Relaxed structures: Ta5Ti3C8

The amount of Nb in Ta5Ti3C8 was varied, by putting it in place of one Ta atom (site 3 of 5) in cells of 48 and 16 atoms. In each cell the atoms and the lattice relaxed.

Ta5Ti3C8 (R3m), relaxed in r2SCAN+SOC (our DFT code):
{"group": "R3m", "cell": {"a": 3.126, "c": 61.053}, "sites": [["C", "3a", 0, 0, 0.0629], ["C", "3a", 0, 0, 0.1863], ["C", "3a", 0, 0, 0.3131], ["C", "3a", 0, 0, 0.438], ["C", "3a", 0, 0, 0.5616], ["C", "3a", 0, 0, 0.6886], ["C", "3a", 0, 0, 0.8121], ["C", "3a", 0, 0, 0.9374], ["Ta", "3a", 0, 0, 0.0012], ["Ta", "3a", 0, 0, 0.2496], ["Ta", "3a", 0, 0, 0.6251], ["Ta", "3a", 0, 0, 0.7505], ["Ta", "3a", 0, 0, 0.8735], ["Ti", "3a", 0, 0, 0.1255], ["Ti", "3a", 0, 0, 0.3757], ["Ti", "3a", 0, 0, 0.4988]]}

Ta5Ti3C8 (R3m), relaxed in HSE06 (our DFT code):
{"group": "R3m", "cell": {"a": 3.113, "c": 60.867}, "sites": [["C", "3a", 0, 0, 0.0628], ["C", "3a", 0, 0, 0.186], ["C", "3a", 0, 0, 0.3132], ["C", "3a", 0, 0, 0.4382], ["C", "3a", 0, 0, 0.5615], ["C", "3a", 0, 0, 0.6888], ["C", "3a", 0, 0, 0.8121], ["C", "3a", 0, 0, 0.9374], ["Ta", "3a", 0, 0, 0.0012], ["Ta", "3a", 0, 0, 0.2495], ["Ta", "3a", 0, 0, 0.6253], ["Ta", "3a", 0, 0, 0.7506], ["Ta", "3a", 0, 0, 0.8735], ["Ti", "3a", 0, 0, 0.1255], ["Ti", "3a", 0, 0, 0.3758], ["Ti", "3a", 0, 0, 0.4987]]}

Ta5Ti3C8 (R3m), relaxed in HSEsol (our DFT code):
{"group": "R3m", "cell": {"a": 3.097, "c": 60.532}, "sites": [["C", "3a", 0, 0, 0.0626], ["C", "3a", 0, 0, 0.1879], ["C", "3a", 0, 0, 0.3111], ["C", "3a", 0, 0, 0.4385], ["C", "3a", 0, 0, 0.5618], ["C", "3a", 0, 0, 0.6868], ["C", "3a", 0, 0, 0.8141], ["C", "3a", 0, 0, 0.9372], ["Ta", "3a", 0, 0, 0.1266], ["Ta", "3a", 0, 0, 0.2494], ["Ta", "3a", 0, 0, 0.3747], ["Ta", "3a", 0, 0, 0.7505], ["Ta", "3a", 0, 0, 0.9987], ["Ti", "3a", 0, 0, 0.5013], ["Ti", "3a", 0, 0, 0.6241], ["Ti", "3a", 0, 0, 0.8745]]}

Ta5Ti3C8 (R3m), relaxed in rev-vdW-DF2 (CP2K):
{"group": "R3m", "cell": {"a": 3.123, "c": 60.951}, "sites": [["C", "3a", 0, 0, 0.0626], ["C", "3a", 0, 0, 0.1879], ["C", "3a", 0, 0, 0.3114], ["C", "3a", 0, 0, 0.4384], ["C", "3a", 0, 0, 0.562], ["C", "3a", 0, 0, 0.6869], ["C", "3a", 0, 0, 0.8138], ["C", "3a", 0, 0, 0.9371], ["Ta", "3a", 0, 0, 0.1265], ["Ta", "3a", 0, 0, 0.2495], ["Ta", "3a", 0, 0, 0.3749], ["Ta", "3a", 0, 0, 0.7504], ["Ta", "3a", 0, 0, 0.9988], ["Ti", "3a", 0, 0, 0.5012], ["Ti", "3a", 0, 0, 0.6243], ["Ti", "3a", 0, 0, 0.8745]]}

Nb substituting for Ta (site 3 of 5) in Ta5Ti3C8 (R3m), 6.67% Nb, relaxed in r2SCAN (our DFT code):
48
Lattice="0.0001 5.4153 0.0003 4.6899 -2.7076 0.0003 -1.5651 -0.9036 -20.3682" pbc="T T T"
Ta 1.561 -0.904 -20.293
Ta -0.003 1.804 -20.296
Ta 3.124 1.803 -20.296
C -0.002 -0.001 -19.028
C 3.125 -0.001 -19.027
C 1.561 2.706 -19.027
Ti 3.126 -1.806 -17.778
Ti 1.562 0.902 -17.778
Ti -0.003 3.608 -17.778
C 1.562 -0.904 -16.525
C -0.002 1.804 -16.525
C 3.125 1.804 -16.525
Ta -0.002 -0.001 -15.248
Ta 3.125 -0.001 -15.245
Ta 1.562 2.706 -15.247
C 3.125 -1.806 -13.972
C 1.562 0.902 -13.972
C -0.001 3.609 -13.972
Ti 1.56 -0.904 -12.702
Ti 0.001 1.803 -12.702
Ti 3.125 1.807 -12.701
C -0.001 0 -11.485
C 3.126 0 -11.479
C 1.562 2.707 -11.484
Ti 3.126 -1.804 -10.258
Ti 1.564 0.901 -10.258
Ti -0.002 3.609 -10.258
C 1.552 -0.909 -8.995
C 0.011 1.798 -8.995
C 3.126 1.818 -8.995
Ta 0 0 -7.728
Nb 3.127 0 -7.714
Ta 1.563 2.708 -7.728
C 3.127 -1.819 -6.412
C 1.551 0.909 -6.412
C 0.012 3.617 -6.412
Ta 1.566 -0.901 -5.12
Ta -0.003 1.807 -5.12
Ta 3.127 1.802 -5.12
C 0 0 -3.823
C 3.126 0 -3.825
C 1.563 2.708 -3.823
Ta 3.126 -1.802 -2.531
Ta 1.566 0.901 -2.531
Ta -0.003 3.609 -2.531
C 1.563 -0.903 -1.233
C 0 1.805 -1.233
C 3.126 1.805 -1.233

Nb substituting for Ta (site 3 of 5) in Ta5Ti3C8 (R3m), 6.67% Nb, relaxed in PBEsol (our DFT code):
48
Lattice="0.0001 5.3835 0.0002 4.6623 -2.6917 0.0002 -1.5556 -0.8981 -20.2333" pbc="T T T"
Ta 1.552 -0.898 -20.153
Ta -0.002 1.794 -20.155
Ta 3.106 1.793 -20.155
C -0.002 -0.001 -18.887
C 3.107 -0.001 -18.887
C 1.552 2.69 -18.887
Ti 3.107 -1.795 -17.655
Ti 1.553 0.897 -17.655
Ti -0.002 3.588 -17.654
C 1.553 -0.898 -16.416
C -0.002 1.794 -16.416
C 3.107 1.794 -16.416
Ta -0.002 -0.001 -15.141
Ta 3.107 -0.001 -15.14
Ta 1.553 2.691 -15.141
C 3.107 -1.795 -13.868
C 1.553 0.896 -13.868
C -0.001 3.588 -13.868
Ti 1.552 -0.899 -12.618
Ti 0 1.793 -12.618
Ti 3.107 1.796 -12.617
C -0.001 0 -11.41
C 3.108 0 -11.406
C 1.553 2.691 -11.41
Ti 3.108 -1.793 -10.194
Ti 1.555 0.896 -10.194
Ti -0.002 3.588 -10.195
C 1.546 -0.902 -8.951
C 0.008 1.79 -8.951
C 3.108 1.804 -8.951
Ta 0 0 -7.685
Nb 3.108 0 -7.676
Ta 1.554 2.692 -7.685
C 3.108 -1.805 -6.38
C 1.545 0.903 -6.38
C 0.009 3.594 -6.38
Ta 1.557 -0.896 -5.09
Ta -0.003 1.796 -5.09
Ta 3.108 1.791 -5.09
C 0 0 -3.801
C 3.108 0 -3.802
C 1.554 2.692 -3.8
Ta 3.108 -1.792 -2.513
Ta 1.556 0.896 -2.513
Ta -0.002 3.588 -2.514
C 1.554 -0.897 -1.22
C 0 1.794 -1.22
C 3.108 1.795 -1.22

Nb substituting for Ta (site 3 of 5) in Ta5Ti3C8 (R3m), 6.67% Nb, relaxed in r2SCAN+SOC (our DFT code):
48
Lattice="0 5.4136 0.0003 4.6883 -2.7068 0.0003 -1.5647 -0.9034 -20.3634" pbc="T T T"
Ta 1.56 -0.904 -20.289
Ta -0.003 1.803 -20.293
Ta 3.123 1.803 -20.292
C -0.002 -0.001 -19.025
C 3.124 -0.001 -19.024
C 1.561 2.705 -19.024
Ti 3.125 -1.806 -17.775
Ti 1.561 0.902 -17.775
Ti -0.003 3.607 -17.775
C 1.561 -0.903 -16.521
C -0.002 1.803 -16.521
C 3.124 1.804 -16.521
Ta -0.002 -0.001 -15.245
Ta 3.124 -0.001 -15.242
Ta 1.561 2.705 -15.244
C 3.124 -1.805 -13.97
C 1.561 0.901 -13.97
C -0.002 3.608 -13.97
Ti 1.56 -0.904 -12.699
Ti 0 1.803 -12.699
Ti 3.124 1.806 -12.698
C -0.001 -0.001 -11.482
C 3.125 0 -11.476
C 1.562 2.706 -11.481
Ti 3.125 -1.803 -10.255
Ti 1.564 0.901 -10.255
Ti -0.003 3.608 -10.255
C 1.551 -0.909 -8.992
C 0.012 1.798 -8.992
C 3.125 1.818 -8.991
Ta 0 0 -7.725
Nb 3.126 0 -7.711
Ta 1.563 2.707 -7.725
C 3.126 -1.819 -6.409
C 1.551 0.909 -6.409
C 0.012 3.616 -6.41
Ta 1.565 -0.901 -5.118
Ta -0.002 1.806 -5.118
Ta 3.126 1.802 -5.118
C 0 0 -3.822
C 3.125 0 -3.824
C 1.563 2.707 -3.822
Ta 3.125 -1.802 -2.53
Ta 1.565 0.901 -2.53
Ta -0.003 3.608 -2.531
C 1.562 -0.902 -1.234
C 0 1.804 -1.234
C 3.125 1.805 -1.233

Nb substituting for Ta (site 3 of 5) in Ta5Ti3C8 (R3m), 6.67% Nb, relaxed in HSE06 (our DFT code):
48
Lattice="-0.0001 5.3933 0.0002 4.6706 -2.6967 0.0002 -1.5584 -0.8998 -20.2864" pbc="T T T"
Ta 1.555 -0.9 -20.211
Ta -0.002 1.797 -20.215
Ta 3.112 1.796 -20.215
C -0.002 -0.001 -18.939
C 3.112 -0.001 -18.938
C 1.555 2.695 -18.939
Ti 3.113 -1.799 -17.703
Ti 1.556 0.899 -17.703
Ti -0.003 3.594 -17.703
C 1.555 -0.9 -16.464
C -0.002 1.797 -16.464
C 3.112 1.797 -16.464
Ta -0.002 0 -15.184
Ta 3.113 0 -15.182
Ta 1.556 2.695 -15.184
C 3.113 -1.798 -13.905
C 1.556 0.898 -13.905
C -0.001 3.595 -13.905
Ti 1.554 -0.901 -12.652
Ti 0.001 1.796 -12.651
Ti 3.113 1.8 -12.651
C -0.001 0 -11.439
C 3.113 0 -11.433
C 1.556 2.696 -11.438
Ti 3.113 -1.796 -10.218
Ti 1.558 0.897 -10.218
Ti -0.002 3.594 -10.218
C 1.548 -0.904 -8.971
C 0.008 1.792 -8.971
C 3.113 1.808 -8.97
Ta 0 0 -7.698
Nb 3.113 0 -7.682
Ta 1.556 2.696 -7.698
C 3.114 -1.809 -6.393
C 1.547 0.904 -6.393
C 0.009 3.601 -6.393
Ta 1.559 -0.898 -5.106
Ta -0.001 1.799 -5.106
Ta 3.114 1.796 -5.106
C 0 0 -3.81
C 3.113 0 -3.813
C 1.557 2.696 -3.809
Ta 3.113 -1.795 -2.518
Ta 1.559 0.897 -2.518
Ta -0.004 3.593 -2.518
C 1.556 -0.899 -1.225
C 0 1.797 -1.225
C 3.113 1.798 -1.225

Nb substituting for Ta (site 3 of 5) in Ta5Ti3C8 (R3m), 6.67% Nb, relaxed in HSEsol (our DFT code):
48
Lattice="-0.0001 5.3649 0.0003 4.6461 -2.6825 0.0003 -1.5506 -0.8953 -20.1757" pbc="T T T"
Ta 1.547 -0.895 -20.098
Ta -0.003 1.787 -20.102
Ta 3.095 1.787 -20.102
C -0.003 -0.001 -18.83
C 3.095 -0.001 -18.83
C 1.546 2.681 -18.83
Ti 3.096 -1.79 -17.604
Ti 1.547 0.894 -17.604
Ti -0.004 3.575 -17.604
C 1.547 -0.895 -16.375
C -0.002 1.787 -16.375
C 3.095 1.787 -16.374
Ta -0.002 -0.001 -15.1
Ta 3.096 -0.001 -15.097
Ta 1.547 2.681 -15.1
C 3.096 -1.789 -13.826
C 1.547 0.893 -13.826
C -0.002 3.576 -13.826
Ti 1.546 -0.896 -12.583
Ti 0.001 1.786 -12.583
Ti 3.096 1.79 -12.582
C -0.001 -0.001 -11.377
C 3.096 -0.001 -11.372
C 1.548 2.682 -11.377
Ti 3.096 -1.787 -10.164
Ti 1.549 0.893 -10.164
Ti -0.002 3.575 -10.164
C 1.54 -0.899 -8.928
C 0.008 1.783 -8.928
C 3.097 1.797 -8.927
Ta -0.001 0 -7.659
Ta 1.548 2.682 -7.659
Nb 3.097 0 -7.645
C 3.097 -1.799 -6.361
C 1.54 0.899 -6.361
C 0.009 3.582 -6.361
Ta 1.551 -0.893 -5.079
Ta -0.002 1.79 -5.079
Ta 3.098 1.786 -5.079
C 0 0 -3.789
C 3.097 0 -3.792
C 1.548 2.682 -3.789
Ta 3.096 -1.786 -2.503
Ta 1.55 0.892 -2.503
Ta -0.004 3.574 -2.504
C 1.548 -0.894 -1.217
C 0 1.788 -1.217
C 3.097 1.788 -1.216

Nb substituting for Ta (site 3 of 5) in Ta5Ti3C8 (R3m), 20% Nb, relaxed in r2SCAN (our DFT code):
16
Lattice="1.5639 2.7088 0 -1.5639 2.7088 0 0 -1.8059 20.3737" pbc="T T T"
Ta 0 0 0.076
C 0 3.612 1.34
Ti 0 1.806 2.592
C 0 0 3.843
Ta 0 3.612 5.119
C 0 1.806 6.395
Ti 0 0 7.669
C 0 3.612 8.881
Ti 0 1.806 10.116
C 0 0 11.361
Nb 0 3.612 12.645
C 0 1.806 13.975
Ta 0 0 15.253
C 0 3.612 16.55
Ta 0 1.806 17.845
C 0 0 19.143

Nb substituting for Ta (site 3 of 5) in Ta5Ti3C8 (R3m), 20% Nb, relaxed in PBEsol (our DFT code):
16
Lattice="1.5544 2.6923 0 -1.5544 2.6923 0 0 -1.7949 20.2355" pbc="T T T"
Ta 0 0 0.082
C 0 3.59 1.346
Ti 0 1.795 2.579
C 0 0 3.817
Ta 0 3.59 5.091
C 0 1.795 6.364
Ti 0 0 7.618
C 0 3.59 8.821
Ti 0 1.795 10.043
C 0 0 11.273
Nb 0 3.59 12.549
C 0 1.795 13.865
Ta 0 0 15.145
C 0 3.59 16.434
Ta 0 1.795 17.722
C 0 0 19.017

Nb substituting for Ta (site 3 of 5) in Ta5Ti3C8 (R3m), 20% Nb, relaxed in r2SCAN+SOC (our DFT code):
16
Lattice="1.5634 2.7079 0 -1.5634 2.7079 0 0 -1.8053 20.3708" pbc="T T T"
Ta 0 0 0.076
C 0 3.611 1.338
Ti 0 1.805 2.591
C 0 0 3.843
Ta 0 3.611 5.117
C 0 1.805 6.393
Ti 0 0 7.667
C 0 3.611 8.88
Ti 0 1.805 10.114
C 0 0 11.361
Nb 0 3.611 12.644
C 0 1.805 13.975
Ta 0 0 15.252
C 0 3.611 16.549
Ta 0 1.805 17.843
C 0 0 19.14

Nb substituting for Ta (site 3 of 5) in Ta5Ti3C8 (R3m), 20% Nb, relaxed in HSE06 (our DFT code):
16
Lattice="1.5566 2.6961 0 -1.5566 2.6961 0 0 -1.7974 20.2942" pbc="T T T"
Ta 0 0 0.073
C 0 3.595 1.346
Ti 0 1.797 2.589
C 0 0 3.822
Ta 0 3.595 5.103
C 0 1.797 6.384
Ti 0 0 7.638
C 0 3.595 8.85
Ti 0 1.797 10.076
C 0 0 11.311
Nb 0 3.595 12.597
C 0 1.797 13.907
Ta 0 0 15.181
C 0 3.595 16.481
Ta 0 1.797 17.778
C 0 0 19.071

Nb substituting for Ta (site 3 of 5) in Ta5Ti3C8 (R3m), 20% Nb, relaxed in HSEsol (our DFT code):
16
Lattice="1.5485 2.6821 0 -1.5485 2.6821 0 0 -1.788 20.1836" pbc="T T T"
Ta 0 0 0.075
C 0 3.576 1.344
Ti 0 1.788 2.576
C 0 0 3.801
Ta 0 3.576 5.077
C 0 1.788 6.352
Ti 0 0 7.596
C 0 3.576 8.801
Ti 0 1.788 10.018
C 0 0 11.244
Nb 0 3.576 12.525
C 0 1.788 13.828
Ta 0 0 15.099
C 0 3.576 16.391
Ta 0 1.788 17.682
C 0 0 18.969

Nb substituting for Ta (site 3 of 5) in Ta5Ti3C8 (R3m), 20% Nb, relaxed in rev-vdW-DF2 (CP2K):
16
Lattice="1.5626 2.7066 0 -1.5626 2.7066 0 0 -1.8044 20.3471" pbc="T T T"
Ta 0 0 0.078
C 0 3.609 1.339
Ti 0 1.804 2.587
C 0 0 3.839
Ta 0 3.609 5.11
C 0 1.804 6.384
Ti 0 0 7.654
C 0 3.609 8.863
Ti 0 1.804 10.099
C 0 0 11.333
Nb 0 3.609 12.628
C 0 1.804 13.967
Ta 0 0 15.241
C 0 3.609 16.533
Ta 0 1.804 17.825
C 0 0 19.122
